Relaxed structures: C16H11N3

Hydrostatic pressure was applied to C16H11N3. The atoms and the lattice relaxed at each pressure.

C16H11N3 (P-1), relaxed in HSE06+D3 (VASP):
{"group": "P-1", "cell": {"a": 8.49, "b": 8.691, "c": 8.94, "alpha": 68.17, "beta": 74.86, "gamma": 79.06}, "sites": [["C", "2i", 0.0095, 0.7644, 0.0361], ["C", "2i", 0.0199, 0.2998, 0.2425], ["C", "2i", 0.0247, 0.8016, 0.1731], ["C", "2i", 0.0416, 0.3348, 0.3785], ["C", "2i", 0.1243, 0.7536, 0.7607], ["C", "2i", 0.1335, 0.2895, 0.9657], ["C", "2i", 0.1438, 0.7865, 0.8963], ["C", "2i", 0.1521, 0.3212, 0.1011], ["C", "2i", 0.1647, 0.8546, 0.1743], ["C", "2i", 0.185, 0.3864, 0.3747], ["C", "2i", 0.2889, 0.8408, 0.9027], ["C", "2i", 0.2985, 0.8726, 0.0381], ["C", "2i", 0.2996, 0.3741, 0.1031], ["C", "2i", 0.3133, 0.9178, 0.5109], ["C", "2i", 0.3163, 0.4055, 0.236], ["C", "2i", 0.4489, 0.7176, 0.4435], ["H", "2i", 0.058, 0.6768, 0.5154], ["H", "2i", 0.0798, 0.211, 0.7247], ["H", "2i", 0.1743, 0.887, 0.2771], ["H", "2i", 0.1988, 0.4155, 0.4781], ["H", "2i", 0.2334, 0.3071, 0.8587], ["H", "2i", 0.2632, 0.039, 0.5186], ["H", "2i", 0.392, 0.8601, 0.7991], ["H", "2i", 0.3991, 0.3883, 0.9962], ["H", "2i", 0.4096, 0.9138, 0.0417], ["H", "2i", 0.4292, 0.4451, 0.2371], ["H", "2i", 0.4618, 0.3547, 0.6214], ["N", "2i", 0.2555, 0.7754, 0.6203], ["N", "2i", 0.3427, 0.6447, 0.5778], ["N", "2i", 0.4359, 0.8859, 0.3974]]}

C16H11N3 (P-1), relaxed in rVV10 (our DFT code):
{"group": "P-1", "cell": {"a": 8.423, "b": 8.613, "c": 8.873, "alpha": 67.12, "beta": 75.44, "gamma": 78.19}, "sites": [["C", "2i", 0.0083, 0.7638, 0.0403], ["C", "2i", 0.0221, 0.3003, 0.2427], ["C", "2i", 0.024, 0.8008, 0.1788], ["C", "2i", 0.0443, 0.3358, 0.3801], ["C", "2i", 0.1232, 0.7548, 0.7608], ["C", "2i", 0.1361, 0.2913, 0.9618], ["C", "2i", 0.1436, 0.7876, 0.8983], ["C", "2i", 0.1554, 0.3228, 0.0992], ["C", "2i", 0.1656, 0.855, 0.1804], ["C", "2i", 0.1894, 0.3886, 0.3765], ["C", "2i", 0.2897, 0.843, 0.9051], ["C", "2i", 0.2999, 0.8743, 0.0429], ["C", "2i", 0.3041, 0.3763, 0.1017], ["C", "2i", 0.315, 0.9242, 0.508], ["C", "2i", 0.3214, 0.4079, 0.2366], ["C", "2i", 0.4509, 0.7197, 0.4386], ["H", "2i", 0.0561, 0.6759, 0.513], ["H", "2i", 0.081, 0.2128, 0.7178], ["H", "2i", 0.1752, 0.8873, 0.2846], ["H", "2i", 0.2037, 0.4182, 0.4809], ["H", "2i", 0.2366, 0.3097, 0.8536], ["H", "2i", 0.2654, 0.0478, 0.5164], ["H", "2i", 0.393, 0.8642, 0.8001], ["H", "2i", 0.4044, 0.3904, 0.9938], ["H", "2i", 0.4118, 0.9164, 0.0469], ["H", "2i", 0.4355, 0.4478, 0.2381], ["H", "2i", 0.4593, 0.3538, 0.627], ["N", "2i", 0.2553, 0.7781, 0.6184], ["N", "2i", 0.3434, 0.6434, 0.5744], ["N", "2i", 0.4388, 0.8919, 0.3929]]}

C16H11N3 (P-1), relaxed in r2SCAN+D3(BJ) (our DFT code):
{"group": "P-1", "cell": {"a": 8.431, "b": 8.65, "c": 8.831, "alpha": 66.98, "beta": 75.84, "gamma": 77.96}, "sites": [["C", "2i", 0.0093, 0.764, 0.0388], ["C", "2i", 0.021, 0.3008, 0.243], ["C", "2i", 0.0248, 0.8016, 0.1766], ["C", "2i", 0.0434, 0.3357, 0.3803], ["C", "2i", 0.1231, 0.7533, 0.7611], ["C", "2i", 0.1337, 0.2904, 0.9637], ["C", "2i", 0.1434, 0.7862, 0.8982], ["C", "2i", 0.1528, 0.3225, 0.1004], ["C", "2i", 0.1652, 0.8546, 0.179], ["C", "2i", 0.1871, 0.3877, 0.3771], ["C", "2i", 0.2887, 0.8397, 0.906], ["C", "2i", 0.2988, 0.8715, 0.043], ["C", "2i", 0.3001, 0.3756, 0.1032], ["C", "2i", 0.3155, 0.9193, 0.513], ["C", "2i", 0.3175, 0.407, 0.2378], ["C", "2i", 0.4463, 0.7166, 0.4423], ["H", "2i", 0.0556, 0.6763, 0.5133], ["H", "2i", 0.0794, 0.2105, 0.7213], ["H", "2i", 0.1748, 0.8873, 0.2825], ["H", "2i", 0.2017, 0.4165, 0.4815], ["H", "2i", 0.2331, 0.3079, 0.8563], ["H", "2i", 0.2686, 0.0415, 0.523], ["H", "2i", 0.3916, 0.858, 0.8025], ["H", "2i", 0.3989, 0.39, 0.9958], ["H", "2i", 0.41, 0.9119, 0.0478], ["H", "2i", 0.4303, 0.4469, 0.2395], ["H", "2i", 0.4659, 0.3563, 0.6236], ["N", "2i", 0.2538, 0.7756, 0.6201], ["N", "2i", 0.3382, 0.6427, 0.5754], ["N", "2i", 0.4375, 0.8865, 0.399]]}

C16H11N3 (P-1), at 1 GPa, relaxed in HSE06+D3 (VASP):
{"group": "P-1", "cell": {"a": 8.332, "b": 8.446, "c": 8.733, "alpha": 67.86, "beta": 75.07, "gamma": 78.33}, "sites": [["C", "2i", 0.0069, 0.766, 0.0475], ["C", "2i", 0.0216, 0.8044, 0.1874], ["C", "2i", 0.0228, 0.2997, 0.2371], ["C", "2i", 0.0444, 0.3368, 0.3756], ["C", "2i", 0.1235, 0.7549, 0.7664], ["C", "2i", 0.1386, 0.288, 0.9549], ["C", "2i", 0.1433, 0.7883, 0.9052], ["C", "2i", 0.1573, 0.3205, 0.0934], ["C", "2i", 0.1637, 0.8577, 0.1899], ["C", "2i", 0.1899, 0.3892, 0.3723], ["C", "2i", 0.2905, 0.8434, 0.9127], ["C", "2i", 0.2999, 0.8752, 0.0516], ["C", "2i", 0.3072, 0.3734, 0.0962], ["C", "2i", 0.316, 0.924, 0.5141], ["C", "2i", 0.3238, 0.4064, 0.2318], ["C", "2i", 0.4507, 0.7186, 0.4403], ["H", "2i", 0.0573, 0.6733, 0.517], ["H", "2i", 0.0851, 0.2075, 0.7092], ["H", "2i", 0.1723, 0.8919, 0.2946], ["H", "2i", 0.2036, 0.4203, 0.4775], ["H", "2i", 0.2402, 0.3048, 0.8461], ["H", "2i", 0.2666, 0.0485, 0.5243], ["H", "2i", 0.3951, 0.8637, 0.807], ["H", "2i", 0.4086, 0.3862, 0.9877], ["H", "2i", 0.4125, 0.9166, 0.0568], ["H", "2i", 0.4387, 0.4458, 0.2338], ["H", "2i", 0.4599, 0.3557, 0.6276], ["N", "2i", 0.2562, 0.7775, 0.6231], ["N", "2i", 0.3427, 0.6434, 0.5765], ["N", "2i", 0.4395, 0.8914, 0.3968]]}

C16H11N3 (P-1), at 1 GPa, relaxed in rVV10 (our DFT code):
{"group": "P-1", "cell": {"a": 8.296, "b": 8.351, "c": 8.717, "alpha": 67.73, "beta": 75.46, "gamma": 77.97}, "sites": [["C", "2i", 0.0048, 0.766, 0.0531], ["C", "2i", 0.0194, 0.805, 0.1941], ["C", "2i", 0.0247, 0.301, 0.2348], ["C", "2i", 0.0463, 0.3388, 0.3744], ["C", "2i", 0.1226, 0.7551, 0.7698], ["C", "2i", 0.1418, 0.2891, 0.9503], ["C", "2i", 0.1428, 0.7891, 0.91], ["C", "2i", 0.1608, 0.3219, 0.0902], ["C", "2i", 0.1628, 0.8595, 0.1977], ["C", "2i", 0.1936, 0.3915, 0.3723], ["C", "2i", 0.2906, 0.8453, 0.9184], ["C", "2i", 0.3, 0.8776, 0.0593], ["C", "2i", 0.3118, 0.3749, 0.0945], ["C", "2i", 0.3162, 0.9292, 0.5158], ["C", "2i", 0.3287, 0.4081, 0.2319], ["C", "2i", 0.4511, 0.7206, 0.438], ["H", "2i", 0.0565, 0.6708, 0.5184], ["H", "2i", 0.0881, 0.2077, 0.7022], ["H", "2i", 0.1708, 0.8941, 0.3037], ["H", "2i", 0.2075, 0.423, 0.4785], ["H", "2i", 0.2442, 0.3065, 0.841], ["H", "2i", 0.2671, 0.0556, 0.5278], ["H", "2i", 0.3958, 0.8665, 0.8123], ["H", "2i", 0.4132, 0.9197, 0.0656], ["H", "2i", 0.4143, 0.387, 0.986], ["H", "2i", 0.4448, 0.4469, 0.2353], ["H", "2i", 0.4594, 0.3543, 0.6316], ["N", "2i", 0.256, 0.7793, 0.6251], ["N", "2i", 0.3432, 0.6418, 0.5757], ["N", "2i", 0.4398, 0.8969, 0.396]]}

C16H11N3 (P-1), at 1 GPa, relaxed in r2SCAN+D3(BJ) (our DFT code):
{"group": "P-1", "cell": {"a": 8.285, "b": 8.407, "c": 8.653, "alpha": 66.87, "beta": 76.04, "gamma": 77.62}, "sites": [["C", "2i", 0.0063, 0.766, 0.05], ["C", "2i", 0.0211, 0.8056, 0.1901], ["C", "2i", 0.024, 0.3011, 0.2367], ["C", "2i", 0.0462, 0.3383, 0.3761], ["C", "2i", 0.1224, 0.7537, 0.768], ["C", "2i", 0.1393, 0.2883, 0.9534], ["C", "2i", 0.143, 0.7876, 0.9079], ["C", "2i", 0.1585, 0.3214, 0.0928], ["C", "2i", 0.1637, 0.8585, 0.1942], ["C", "2i", 0.1925, 0.3901, 0.3742], ["C", "2i", 0.2904, 0.8416, 0.9171], ["C", "2i", 0.3002, 0.8741, 0.0572], ["C", "2i", 0.3084, 0.3739, 0.097], ["C", "2i", 0.3189, 0.9237, 0.518], ["C", "2i", 0.3259, 0.4066, 0.2341], ["C", "2i", 0.4467, 0.7166, 0.4405], ["H", "2i", 0.0552, 0.6715, 0.517], ["H", "2i", 0.0858, 0.205, 0.7075], ["H", "2i", 0.1719, 0.8938, 0.2992], ["H", "2i", 0.2069, 0.4207, 0.4802], ["H", "2i", 0.2406, 0.3046, 0.8448], ["H", "2i", 0.274, 0.0486, 0.531], ["H", "2i", 0.3952, 0.8599, 0.8123], ["H", "2i", 0.4094, 0.3864, 0.9887], ["H", "2i", 0.4131, 0.9143, 0.0639], ["H", "2i", 0.4409, 0.4455, 0.2371], ["H", "2i", 0.4665, 0.358, 0.6287], ["N", "2i", 0.2547, 0.7765, 0.6247], ["N", "2i", 0.3371, 0.6406, 0.5757], ["N", "2i", 0.4409, 0.8903, 0.4001]]}

C16H11N3 (P-1), at 2 GPa, relaxed in HSE06+D3 (VASP):
{"group": "P-1", "cell": {"a": 8.203, "b": 8.313, "c": 8.604, "alpha": 67.29, "beta": 75.64, "gamma": 77.83}, "sites": [["C", "2i", 0.004, 0.7655, 0.0526], ["C", "2i", 0.0174, 0.8058, 0.1938], ["C", "2i", 0.0255, 0.3013, 0.2355], ["C", "2i", 0.0469, 0.3394, 0.3757], ["C", "2i", 0.1223, 0.7539, 0.7691], ["C", "2i", 0.1421, 0.788, 0.9098], ["C", "2i", 0.1429, 0.2892, 0.9509], ["C", "2i", 0.1602, 0.8607, 0.1976], ["C", "2i", 0.1616, 0.3218, 0.0913], ["C", "2i", 0.1942, 0.3916, 0.3739], ["C", "2i", 0.29, 0.8447, 0.9186], ["C", "2i", 0.2985, 0.8778, 0.0593], ["C", "2i", 0.3132, 0.3744, 0.0958], ["C", "2i", 0.3176, 0.9268, 0.5167], ["C", "2i", 0.3299, 0.4076, 0.2333], ["C", "2i", 0.4489, 0.7195, 0.437], ["H", "2i", 0.0564, 0.6696, 0.517], ["H", "2i", 0.0912, 0.2054, 0.7032], ["H", "2i", 0.1669, 0.8978, 0.3029], ["H", "2i", 0.2079, 0.4235, 0.4803], ["H", "2i", 0.2458, 0.3059, 0.8415], ["H", "2i", 0.2703, 0.0528, 0.5296], ["H", "2i", 0.3959, 0.8658, 0.8124], ["H", "2i", 0.4114, 0.9208, 0.0657], ["H", "2i", 0.4159, 0.3864, 0.987], ["H", "2i", 0.4463, 0.4462, 0.237], ["H", "2i", 0.463, 0.3553, 0.6336], ["N", "2i", 0.2557, 0.7776, 0.6245], ["N", "2i", 0.3399, 0.6423, 0.5742], ["N", "2i", 0.4405, 0.8947, 0.3966]]}

C16H11N3 (P-1), at 2 GPa, relaxed in rVV10 (our DFT code):
{"group": "P-1", "cell": {"a": 8.182, "b": 8.247, "c": 8.62, "alpha": 67.27, "beta": 75.74, "gamma": 77.43}, "sites": [["C", "2i", 0.003, 0.7656, 0.0565], ["C", "2i", 0.0167, 0.8062, 0.1983], ["C", "2i", 0.0265, 0.3021, 0.234], ["C", "2i", 0.0477, 0.3409, 0.3747], ["C", "2i", 0.1221, 0.7548, 0.7709], ["C", "2i", 0.1424, 0.7891, 0.9126], ["C", "2i", 0.145, 0.2899, 0.9473], ["C", "2i", 0.161, 0.8617, 0.2026], ["C", "2i", 0.164, 0.3231, 0.0887], ["C", "2i", 0.1964, 0.3941, 0.3733], ["C", "2i", 0.2912, 0.8465, 0.9215], ["C", "2i", 0.3, 0.8795, 0.0637], ["C", "2i", 0.3163, 0.3765, 0.0935], ["C", "2i", 0.3173, 0.9324, 0.5161], ["C", "2i", 0.333, 0.4102, 0.2323], ["C", "2i", 0.4512, 0.7222, 0.434], ["H", "2i", 0.0564, 0.6684, 0.5177], ["H", "2i", 0.0926, 0.2057, 0.6982], ["H", "2i", 0.1675, 0.8987, 0.3088], ["H", "2i", 0.2103, 0.4261, 0.4804], ["H", "2i", 0.2486, 0.3071, 0.8374], ["H", "2i", 0.2687, 0.0599, 0.5301], ["H", "2i", 0.3974, 0.8684, 0.8146], ["H", "2i", 0.4139, 0.9226, 0.0707], ["H", "2i", 0.42, 0.3881, 0.9846], ["H", "2i", 0.4502, 0.4492, 0.2363], ["H", "2i", 0.4596, 0.3532, 0.6376], ["N", "2i", 0.2563, 0.7801, 0.625], ["N", "2i", 0.3427, 0.6415, 0.5727], ["N", "2i", 0.4409, 0.9005, 0.394]]}

C16H11N3 (P-1), at 2 GPa, relaxed in r2SCAN+D3(BJ) (our DFT code):
{"group": "P-1", "cell": {"a": 8.168, "b": 8.281, "c": 8.556, "alpha": 66.47, "beta": 76.23, "gamma": 77.15}, "sites": [["C", "2i", 0.004, 0.7657, 0.0538], ["C", "2i", 0.0181, 0.8067, 0.1949], ["C", "2i", 0.0262, 0.302, 0.2357], ["C", "2i", 0.0479, 0.3402, 0.3763], ["C", "2i", 0.1217, 0.7539, 0.7693], ["C", "2i", 0.1424, 0.7879, 0.9107], ["C", "2i", 0.1431, 0.2891, 0.9499], ["C", "2i", 0.1618, 0.8607, 0.1996], ["C", "2i", 0.1623, 0.3224, 0.0908], ["C", "2i", 0.1956, 0.3927, 0.3749], ["C", "2i", 0.2909, 0.8433, 0.9202], ["C", "2i", 0.3002, 0.8762, 0.0619], ["C", "2i", 0.3137, 0.3755, 0.0956], ["C", "2i", 0.3198, 0.9275, 0.5178], ["C", "2i", 0.3308, 0.4088, 0.2341], ["C", "2i", 0.4473, 0.7184, 0.4365], ["H", "2i", 0.0551, 0.6693, 0.5165], ["H", "2i", 0.0907, 0.2034, 0.7027], ["H", "2i", 0.1686, 0.898, 0.305], ["H", "2i", 0.2098, 0.424, 0.4819], ["H", "2i", 0.2457, 0.3055, 0.8404], ["H", "2i", 0.275, 0.0539, 0.5323], ["H", "2i", 0.3967, 0.8628, 0.8144], ["H", "2i", 0.414, 0.9175, 0.0692], ["H", "2i", 0.416, 0.3878, 0.9867], ["H", "2i", 0.4471, 0.4478, 0.2378], ["H", "2i", 0.4659, 0.3568, 0.6346], ["N", "2i", 0.2549, 0.7777, 0.6246], ["N", "2i", 0.337, 0.6405, 0.573], ["N", "2i", 0.442, 0.8945, 0.3975]]}

C16H11N3 (P-1), at 3 GPa, relaxed in HSE06+D3 (VASP):
{"group": "P-1", "cell": {"a": 8.122, "b": 8.199, "c": 8.518, "alpha": 66.92, "beta": 75.73, "gamma": 77.5}, "sites": [["C", "2i", 0.0025, 0.7654, 0.0559], ["C", "2i", 0.0158, 0.8063, 0.1981], ["C", "2i", 0.0275, 0.3018, 0.2346], ["C", "2i", 0.0487, 0.3411, 0.3755], ["C", "2i", 0.1214, 0.7544, 0.7698], ["C", "2i", 0.1415, 0.7886, 0.9117], ["C", "2i", 0.1458, 0.2893, 0.9475], ["C", "2i", 0.1595, 0.8621, 0.202], ["C", "2i", 0.1649, 0.3219, 0.0894], ["C", "2i", 0.1973, 0.3936, 0.3739], ["C", "2i", 0.2904, 0.8465, 0.9203], ["C", "2i", 0.2988, 0.8798, 0.0623], ["C", "2i", 0.3179, 0.3742, 0.0942], ["C", "2i", 0.3181, 0.9305, 0.5154], ["C", "2i", 0.3346, 0.4082, 0.2327], ["C", "2i", 0.4494, 0.7207, 0.4336], ["H", "2i", 0.0558, 0.6671, 0.5167], ["H", "2i", 0.0939, 0.2049, 0.6983], ["H", "2i", 0.1656, 0.9002, 0.3079], ["H", "2i", 0.211, 0.4265, 0.4809], ["H", "2i", 0.2494, 0.306, 0.8371], ["H", "2i", 0.2707, 0.0581, 0.529], ["H", "2i", 0.3967, 0.8689, 0.8127], ["H", "2i", 0.4124, 0.9238, 0.0687], ["H", "2i", 0.4218, 0.385, 0.985], ["H", "2i", 0.4521, 0.4464, 0.2368], ["H", "2i", 0.4623, 0.355, 0.638], ["N", "2i", 0.2554, 0.7789, 0.6237], ["N", "2i", 0.3396, 0.6419, 0.572], ["N", "2i", 0.4416, 0.8982, 0.3938]]}

C16H11N3 (P-1), at 3 GPa, relaxed in rVV10 (our DFT code):
{"group": "P-1", "cell": {"a": 8.097, "b": 8.149, "c": 8.547, "alpha": 67.09, "beta": 75.95, "gamma": 77.1}, "sites": [["C", "2i", 0.0016, 0.7652, 0.0595], ["C", "2i", 0.0146, 0.8071, 0.2019], ["C", "2i", 0.0279, 0.3031, 0.233], ["C", "2i", 0.0491, 0.3424, 0.3748], ["C", "2i", 0.1217, 0.7543, 0.7724], ["C", "2i", 0.1422, 0.789, 0.915], ["C", "2i", 0.1475, 0.2907, 0.9447], ["C", "2i", 0.1594, 0.8639, 0.2067], ["C", "2i", 0.1666, 0.3239, 0.0873], ["C", "2i", 0.199, 0.3955, 0.3741], ["C", "2i", 0.2916, 0.8477, 0.9243], ["C", "2i", 0.2998, 0.8817, 0.0676], ["C", "2i", 0.3179, 0.9347, 0.5171], ["C", "2i", 0.3201, 0.3772, 0.0928], ["C", "2i", 0.3369, 0.411, 0.2329], ["C", "2i", 0.4507, 0.7234, 0.431], ["H", "2i", 0.0562, 0.6665, 0.5175], ["H", "2i", 0.0962, 0.2043, 0.6948], ["H", "2i", 0.1646, 0.9028, 0.3132], ["H", "2i", 0.213, 0.4278, 0.4822], ["H", "2i", 0.2519, 0.3078, 0.8342], ["H", "2i", 0.2699, 0.0632, 0.533], ["H", "2i", 0.3985, 0.8706, 0.8168], ["H", "2i", 0.414, 0.926, 0.0749], ["H", "2i", 0.4247, 0.3886, 0.9836], ["H", "2i", 0.4551, 0.4497, 0.2377], ["H", "2i", 0.4606, 0.3523, 0.6424], ["N", "2i", 0.2563, 0.7804, 0.6254], ["N", "2i", 0.3419, 0.6411, 0.5705], ["N", "2i", 0.4412, 0.9034, 0.3929]]}

C16H11N3 (P-1), at 3 GPa, relaxed in r2SCAN+D3(BJ) (our DFT code):
{"group": "P-1", "cell": {"a": 8.086, "b": 8.167, "c": 8.483, "alpha": 66.3, "beta": 76.36, "gamma": 76.91}, "sites": [["C", "2i", 0.0024, 0.7655, 0.0572], ["C", "2i", 0.0158, 0.8076, 0.1991], ["C", "2i", 0.0279, 0.3028, 0.2345], ["C", "2i", 0.0495, 0.3417, 0.376], ["C", "2i", 0.1211, 0.7536, 0.7709], ["C", "2i", 0.1419, 0.7881, 0.9133], ["C", "2i", 0.1461, 0.2896, 0.9468], ["C", "2i", 0.1603, 0.8627, 0.2042], ["C", "2i", 0.1654, 0.3229, 0.089], ["C", "2i", 0.1986, 0.394, 0.3753], ["C", "2i", 0.2911, 0.845, 0.923], ["C", "2i", 0.3, 0.8785, 0.0659], ["C", "2i", 0.3181, 0.3758, 0.0945], ["C", "2i", 0.3203, 0.9303, 0.5183], ["C", "2i", 0.3354, 0.4092, 0.2343], ["C", "2i", 0.4469, 0.7195, 0.4335], ["H", "2i", 0.0547, 0.667, 0.5167], ["H", "2i", 0.0943, 0.2021, 0.6986], ["H", "2i", 0.166, 0.9017, 0.3099], ["H", "2i", 0.213, 0.4258, 0.4832], ["H", "2i", 0.2495, 0.3058, 0.8367], ["H", "2i", 0.276, 0.0579, 0.5343], ["H", "2i", 0.3976, 0.8656, 0.8163], ["H", "2i", 0.4142, 0.9211, 0.0734], ["H", "2i", 0.4216, 0.3873, 0.9853], ["H", "2i", 0.453, 0.4475, 0.2389], ["H", "2i", 0.4667, 0.3561, 0.6393], ["N", "2i", 0.2549, 0.7783, 0.625], ["N", "2i", 0.3364, 0.64, 0.5713], ["N", "2i", 0.4424, 0.8976, 0.3958]]}
